Relaxed structures: Sn7Ge6Si3

In Sn7Ge6Si3, a fraction x of the Si atoms was replaced by Pb. Every composition used one cell of 16 atoms with 3 of these sites, and the atoms and the lattice relaxed.

Sn7Ge6Si3 (Pm), relaxed in HISS (our DFT code):
{"group": "Pm", "cell": {"a": 5.917, "b": 4.219, "c": 17.092, "beta": 90.04}, "sites": [["Ge", "1a", 0.2629, 0, 0.0973], ["Ge", "1a", 0.2672, 0, 0.6473], ["Ge", "1a", 0.5075, 0, 0.7654], ["Ge", "1b", 0.0035, 0.5, 0.8724], ["Ge", "1b", 0.7242, 0.5, 0.9814], ["Ge", "1b", 0.7622, 0.5, 0.5167], ["Si", "1a", 0.2393, 0, 0.8745], ["Si", "1a", 0.4964, 0, 0.9822], ["Si", "1b", 0.7376, 0.5, 0.7643], ["Sn", "1a", 0.2646, 0, 0.3782], ["Sn", "1a", 0.4755, 0, 0.2322], ["Sn", "1a", 0.5082, 0, 0.5181], ["Sn", "1b", 0.0039, 0.5, 0.1012], ["Sn", "1b", 0.0057, 0.5, 0.6442], ["Sn", "1b", 0.7638, 0.5, 0.2404], ["Sn", "1b", 0.9774, 0.5, 0.3844]]}

Sn7Ge6Si3 (Pm), relaxed in LDA (CP2K):
{"group": "Pm", "cell": {"a": 5.849, "b": 4.171, "c": 16.932, "beta": 90.03}, "sites": [["Ge", "1a", 0.2633, 0, 0.0973], ["Ge", "1a", 0.267, 0, 0.6475], ["Ge", "1a", 0.508, 0, 0.7657], ["Ge", "1b", 0.0046, 0.5, 0.8724], ["Ge", "1b", 0.7241, 0.5, 0.981], ["Ge", "1b", 0.7626, 0.5, 0.5167], ["Si", "1a", 0.2382, 0, 0.8745], ["Si", "1a", 0.4974, 0, 0.9818], ["Si", "1b", 0.7369, 0.5, 0.7644], ["Sn", "1a", 0.2656, 0, 0.3782], ["Sn", "1a", 0.4752, 0, 0.2325], ["Sn", "1a", 0.5071, 0, 0.5182], ["Sn", "1b", 0.003, 0.5, 0.101], ["Sn", "1b", 0.0052, 0.5, 0.6445], ["Sn", "1b", 0.7649, 0.5, 0.2402], ["Sn", "1b", 0.977, 0.5, 0.3841]]}

Sn7Ge6PbSi2 (Pm), relaxed in PBEsol (our DFT code):
{"group": "Pm", "cell": {"a": 6.063, "b": 4.29, "c": 17.471, "beta": 90.02}, "sites": [["Ge", "1a", 0.257, 0, 0.8887], ["Ge", "1a", 0.2611, 0, 0.3554], ["Ge", "1a", 0.506, 0, 0.2411], ["Ge", "1b", 0.0063, 0.5, 0.138], ["Ge", "1b", 0.7572, 0.5, 0.4825], ["Ge", "1b", 0.7756, 0.5, 0.0207], ["Pb", "1a", 0.5031, 0, 0.019], ["Si", "1a", 0.2278, 0, 0.14], ["Si", "1b", 0.7287, 0.5, 0.24], ["Sn", "1a", 0.2587, 0, 0.6167], ["Sn", "1a", 0.4725, 0, 0.7586], ["Sn", "1a", 0.5057, 0, 0.4808], ["Sn", "1b", 0.0025, 0.5, 0.3569], ["Sn", "1b", 0.0068, 0.5, 0.8923], ["Sn", "1b", 0.759, 0.5, 0.7559], ["Sn", "1b", 0.9721, 0.5, 0.6134]]}

Sn7Ge6PbSi2 (Pm), relaxed in r2SCAN+rVV10 (our DFT code):
{"group": "Pm", "cell": {"a": 6.051, "b": 4.291, "c": 17.425, "beta": 90.02}, "sites": [["Ge", "1a", 0.2567, 0, 0.8883], ["Ge", "1a", 0.2611, 0, 0.3559], ["Ge", "1a", 0.5047, 0, 0.2414], ["Ge", "1b", 0.0052, 0.5, 0.1376], ["Ge", "1b", 0.757, 0.5, 0.483], ["Ge", "1b", 0.7753, 0.5, 0.0202], ["Pb", "1a", 0.5036, 0, 0.0183], ["Si", "1a", 0.2279, 0, 0.1395], ["Si", "1b", 0.7289, 0.5, 0.2402], ["Sn", "1a", 0.2577, 0, 0.6167], ["Sn", "1a", 0.4735, 0, 0.7585], ["Sn", "1a", 0.5066, 0, 0.4811], ["Sn", "1b", 0.0028, 0.5, 0.3576], ["Sn", "1b", 0.0078, 0.5, 0.8921], ["Sn", "1b", 0.758, 0.5, 0.756], ["Sn", "1b", 0.9732, 0.5, 0.6137]]}

Sn7Ge6PbSi2 (Pm), relaxed in HSE06 (our DFT code):
{"group": "Pm", "cell": {"a": 6.077, "b": 4.313, "c": 17.452, "beta": 90.02}, "sites": [["Ge", "1a", 0.2557, 0, 0.888], ["Ge", "1a", 0.2607, 0, 0.3565], ["Ge", "1a", 0.5048, 0, 0.2416], ["Ge", "1b", 0.0053, 0.5, 0.1371], ["Ge", "1b", 0.7561, 0.5, 0.4837], ["Ge", "1b", 0.7738, 0.5, 0.0195], ["Pb", "1a", 0.5036, 0, 0.0176], ["Si", "1a", 0.2295, 0, 0.1389], ["Si", "1b", 0.7304, 0.5, 0.2405], ["Sn", "1a", 0.2563, 0, 0.6171], ["Sn", "1a", 0.4754, 0, 0.7584], ["Sn", "1a", 0.5066, 0, 0.482], ["Sn", "1b", 0.0026, 0.5, 0.3581], ["Sn", "1b", 0.0077, 0.5, 0.8913], ["Sn", "1b", 0.7565, 0.5, 0.7557], ["Sn", "1b", 0.9751, 0.5, 0.614]]}

Sn7Ge6PbSi2 (Pm), relaxed in HISS (our DFT code):
{"group": "Pm", "cell": {"a": 6.036, "b": 4.286, "c": 17.314, "beta": 90.02}, "sites": [["Ge", "1a", 0.2554, 0, 0.8878], ["Ge", "1a", 0.2607, 0, 0.3569], ["Ge", "1a", 0.5041, 0, 0.2418], ["Ge", "1b", 0.0047, 0.5, 0.1367], ["Ge", "1b", 0.756, 0.5, 0.484], ["Ge", "1b", 0.7729, 0.5, 0.0191], ["Pb", "1a", 0.5037, 0, 0.0171], ["Si", "1a", 0.2298, 0, 0.1384], ["Si", "1b", 0.7305, 0.5, 0.2406], ["Sn", "1a", 0.2559, 0, 0.6173], ["Sn", "1a", 0.4763, 0, 0.7584], ["Sn", "1a", 0.5071, 0, 0.4822], ["Sn", "1b", 0.0029, 0.5, 0.3586], ["Sn", "1b", 0.0082, 0.5, 0.8912], ["Sn", "1b", 0.7561, 0.5, 0.7558], ["Sn", "1b", 0.9758, 0.5, 0.6142]]}

Sn7Ge6PbSi2 (Pm), relaxed in LDA (CP2K):
{"group": "Pm", "cell": {"a": 5.96, "b": 4.236, "c": 17.12, "beta": 90.03}, "sites": [["Ge", "1a", 0.2563, 0, 0.8883], ["Ge", "1a", 0.2605, 0, 0.3565], ["Ge", "1a", 0.5051, 0, 0.2414], ["Ge", "1b", 0.0054, 0.5, 0.1365], ["Ge", "1b", 0.7564, 0.5, 0.4841], ["Ge", "1b", 0.7707, 0.5, 0.0192], ["Pb", "1a", 0.5037, 0, 0.0172], ["Si", "1a", 0.2292, 0, 0.138], ["Si", "1b", 0.7298, 0.5, 0.2404], ["Sn", "1a", 0.2566, 0, 0.6174], ["Sn", "1a", 0.4766, 0, 0.7584], ["Sn", "1a", 0.5063, 0, 0.4823], ["Sn", "1b", 0.0027, 0.5, 0.3583], ["Sn", "1b", 0.0074, 0.5, 0.8915], ["Sn", "1b", 0.7568, 0.5, 0.756], ["Sn", "1b", 0.9763, 0.5, 0.6146]]}

Sn7Ge6Pb2Si (Pm), relaxed in PBEsol (our DFT code):
{"group": "Pm", "cell": {"a": 6.207, "b": 4.366, "c": 17.591, "beta": 90.15}, "sites": [["Ge", "1a", 0.2552, 0, 0.3636], ["Ge", "1a", 0.2597, 0, 0.8869], ["Ge", "1a", 0.4581, 0, 0.2422], ["Ge", "1b", 0.0191, 0.5, 0.1239], ["Ge", "1b", 0.755, 0.5, 0.4908], ["Ge", "1b", 0.7776, 0.5, 0.0121], ["Pb", "1a", 0.5136, 0, 0.015], ["Pb", "1b", 0.7235, 0.5, 0.2402], ["Si", "1a", 0.2263, 0, 0.1315], ["Sn", "1a", 0.2576, 0, 0.6183], ["Sn", "1a", 0.4794, 0, 0.7584], ["Sn", "1a", 0.5127, 0, 0.4851], ["Sn", "1b", 0.0097, 0.5, 0.3708], ["Sn", "1b", 0.0158, 0.5, 0.8876], ["Sn", "1b", 0.757, 0.5, 0.7561], ["Sn", "1b", 0.9798, 0.5, 0.6177]]}

Sn7Ge6Pb2Si (Pm), relaxed in HSE06 (our DFT code):
{"group": "Pm", "cell": {"a": 6.212, "b": 4.382, "c": 17.597, "beta": 90.16}, "sites": [["Ge", "1a", 0.2553, 0, 0.364], ["Ge", "1a", 0.2586, 0, 0.8861], ["Ge", "1a", 0.4595, 0, 0.2425], ["Ge", "1b", 0.0168, 0.5, 0.1241], ["Ge", "1b", 0.7548, 0.5, 0.4912], ["Ge", "1b", 0.7761, 0.5, 0.0116], ["Pb", "1a", 0.5129, 0, 0.0139], ["Pb", "1b", 0.7239, 0.5, 0.2409], ["Si", "1a", 0.228, 0, 0.131], ["Sn", "1a", 0.2561, 0, 0.6186], ["Sn", "1a", 0.4819, 0, 0.7581], ["Sn", "1a", 0.5129, 0, 0.4858], ["Sn", "1b", 0.01, 0.5, 0.3712], ["Sn", "1b", 0.0156, 0.5, 0.8871], ["Sn", "1b", 0.7559, 0.5, 0.7558], ["Sn", "1b", 0.9817, 0.5, 0.6179]]}

Sn7Ge6Pb2Si (Pm), relaxed in HISS (our DFT code):
{"group": "Pm", "cell": {"a": 6.164, "b": 4.351, "c": 17.464, "beta": 90.15}, "sites": [["Ge", "1a", 0.2556, 0, 0.364], ["Ge", "1a", 0.2584, 0, 0.8859], ["Ge", "1a", 0.4603, 0, 0.2425], ["Ge", "1b", 0.0158, 0.5, 0.1241], ["Ge", "1b", 0.7547, 0.5, 0.4913], ["Ge", "1b", 0.7753, 0.5, 0.0116], ["Pb", "1a", 0.5126, 0, 0.0135], ["Pb", "1b", 0.7241, 0.5, 0.2412], ["Si", "1a", 0.2283, 0, 0.1308], ["Sn", "1a", 0.2559, 0, 0.6187], ["Sn", "1a", 0.4823, 0, 0.7581], ["Sn", "1a", 0.513, 0, 0.4859], ["Sn", "1b", 0.0102, 0.5, 0.3713], ["Sn", "1b", 0.0156, 0.5, 0.8872], ["Sn", "1b", 0.7557, 0.5, 0.7558], ["Sn", "1b", 0.982, 0.5, 0.6179]]}

Sn7Ge6Pb2Si (Pm), relaxed in LDA (CP2K):
{"group": "Pm", "cell": {"a": 6.077, "b": 4.298, "c": 17.25, "beta": 90.15}, "sites": [["Ge", "1a", 0.2553, 0, 0.3636], ["Ge", "1a", 0.259, 0, 0.8866], ["Ge", "1a", 0.4631, 0, 0.2423], ["Ge", "1b", 0.016, 0.5, 0.1243], ["Ge", "1b", 0.7549, 0.5, 0.4912], ["Ge", "1b", 0.7729, 0.5, 0.0119], ["Pb", "1a", 0.5125, 0, 0.0137], ["Pb", "1b", 0.7248, 0.5, 0.2408], ["Si", "1a", 0.228, 0, 0.1306], ["Sn", "1a", 0.2564, 0, 0.6188], ["Sn", "1a", 0.4828, 0, 0.7582], ["Sn", "1a", 0.5119, 0, 0.4859], ["Sn", "1b", 0.0088, 0.5, 0.3704], ["Sn", "1b", 0.0147, 0.5, 0.8875], ["Sn", "1b", 0.7564, 0.5, 0.756], ["Sn", "1b", 0.9826, 0.5, 0.6182]]}

Sn7Ge6Pb3 (Pm), relaxed in PBEsol (our DFT code):
{"group": "Pm", "cell": {"a": 6.308, "b": 4.447, "c": 17.812, "beta": 90.01}, "sites": [["Ge", "1a", 0.2577, 0, 0.1215], ["Ge", "1a", 0.2579, 0, 0.6267], ["Ge", "1a", 0.4699, 0, 0.7429], ["Ge", "1b", 0.7582, 0.5, 0.507], ["Ge", "1b", 0.7716, 0.5, 0.9972], ["Ge", "1b", 0.97, 0.5, 0.8784], ["Pb", "1a", 0.2229, 0, 0.8688], ["Pb", "1a", 0.5188, 0, 0.9992], ["Pb", "1b", 0.7237, 0.5, 0.7516], ["Sn", "1a", 0.2567, 0, 0.3813], ["Sn", "1a", 0.4869, 0, 0.2456], ["Sn", "1a", 0.5213, 0, 0.5097], ["Sn", "1b", 0.0188, 0.5, 0.6246], ["Sn", "1b", 0.0224, 0.5, 0.1174], ["Sn", "1b", 0.7566, 0.5, 0.246], ["Sn", "1b", 0.9866, 0.5, 0.3821]]}

Sn7Ge6Pb3 (Pm), relaxed in r2SCAN+rVV10 (our DFT code):
{"group": "Pm", "cell": {"a": 6.29, "b": 4.444, "c": 17.763, "beta": 90.01}, "sites": [["Ge", "1a", 0.2578, 0, 0.1214], ["Ge", "1a", 0.2583, 0, 0.6269], ["Ge", "1a", 0.4695, 0, 0.7431], ["Ge", "1b", 0.7584, 0.5, 0.5071], ["Ge", "1b", 0.7716, 0.5, 0.9971], ["Ge", "1b", 0.9695, 0.5, 0.8785], ["Pb", "1a", 0.2218, 0, 0.869], ["Pb", "1a", 0.5192, 0, 0.999], ["Pb", "1b", 0.7229, 0.5, 0.7517], ["Sn", "1a", 0.2565, 0, 0.3812], ["Sn", "1a", 0.4875, 0, 0.2454], ["Sn", "1a", 0.5216, 0, 0.5097], ["Sn", "1b", 0.0191, 0.5, 0.6247], ["Sn", "1b", 0.0228, 0.5, 0.1173], ["Sn", "1b", 0.7564, 0.5, 0.2459], ["Sn", "1b", 0.9871, 0.5, 0.3821]]}

Sn7Ge6Pb3 (Pm), relaxed in HSE06 (our DFT code):
{"group": "Pm", "cell": {"a": 6.312, "b": 4.461, "c": 17.835, "beta": 90.01}, "sites": [["Ge", "1a", 0.2575, 0, 0.1216], ["Ge", "1a", 0.2584, 0, 0.6271], ["Ge", "1a", 0.4706, 0, 0.7436], ["Ge", "1b", 0.7582, 0.5, 0.5066], ["Ge", "1b", 0.7709, 0.5, 0.9969], ["Ge", "1b", 0.9707, 0.5, 0.8781], ["Pb", "1a", 0.2229, 0, 0.8694], ["Pb", "1a", 0.5185, 0, 0.9994], ["Pb", "1b", 0.724, 0.5, 0.7514], ["Sn", "1a", 0.256, 0, 0.3809], ["Sn", "1a", 0.4881, 0, 0.2456], ["Sn", "1a", 0.5206, 0, 0.5094], ["Sn", "1b", 0.0183, 0.5, 0.6245], ["Sn", "1b", 0.0215, 0.5, 0.1175], ["Sn", "1b", 0.7558, 0.5, 0.2461], ["Sn", "1b", 0.9879, 0.5, 0.3818]]}

Sn7Ge6Pb3 (Pm), relaxed in HISS (our DFT code):
{"group": "Pm", "cell": {"a": 6.264, "b": 4.426, "c": 17.69, "beta": 90.02}, "sites": [["Ge", "1a", 0.257, 0, 0.1216], ["Ge", "1a", 0.2585, 0, 0.6274], ["Ge", "1a", 0.4714, 0, 0.744], ["Ge", "1b", 0.758, 0.5, 0.5066], ["Ge", "1b", 0.77, 0.5, 0.9965], ["Ge", "1b", 0.9716, 0.5, 0.8778], ["Pb", "1a", 0.2234, 0, 0.8696], ["Pb", "1a", 0.5182, 0, 0.9996], ["Pb", "1b", 0.7244, 0.5, 0.7514], ["Sn", "1a", 0.2559, 0, 0.3809], ["Sn", "1a", 0.4883, 0, 0.2455], ["Sn", "1a", 0.5203, 0, 0.5096], ["Sn", "1b", 0.0183, 0.5, 0.6246], ["Sn", "1b", 0.021, 0.5, 0.1171], ["Sn", "1b", 0.7558, 0.5, 0.246], ["Sn", "1b", 0.988, 0.5, 0.3818]]}

Sn7Ge6Pb3 (Pm), relaxed in LDA (CP2K):
{"group": "Pm", "cell": {"a": 6.17, "b": 4.365, "c": 17.442, "beta": 90.01}, "sites": [["Ge", "1a", 0.2575, 0, 0.1206], ["Ge", "1a", 0.2581, 0, 0.6282], ["Ge", "1a", 0.4734, 0, 0.7448], ["Ge", "1b", 0.7581, 0.5, 0.5069], ["Ge", "1b", 0.7674, 0.5, 0.996], ["Ge", "1b", 0.9738, 0.5, 0.8777], ["Pb", "1a", 0.2246, 0, 0.8698], ["Pb", "1a", 0.5169, 0, 0.9985], ["Pb", "1b", 0.725, 0.5, 0.7522], ["Sn", "1a", 0.2564, 0, 0.3808], ["Sn", "1a", 0.4885, 0, 0.2452], ["Sn", "1a", 0.5191, 0, 0.5097], ["Sn", "1b", 0.0168, 0.5, 0.6258], ["Sn", "1b", 0.0199, 0.5, 0.1166], ["Sn", "1b", 0.7563, 0.5, 0.2457], ["Sn", "1b", 0.9883, 0.5, 0.3816]]}
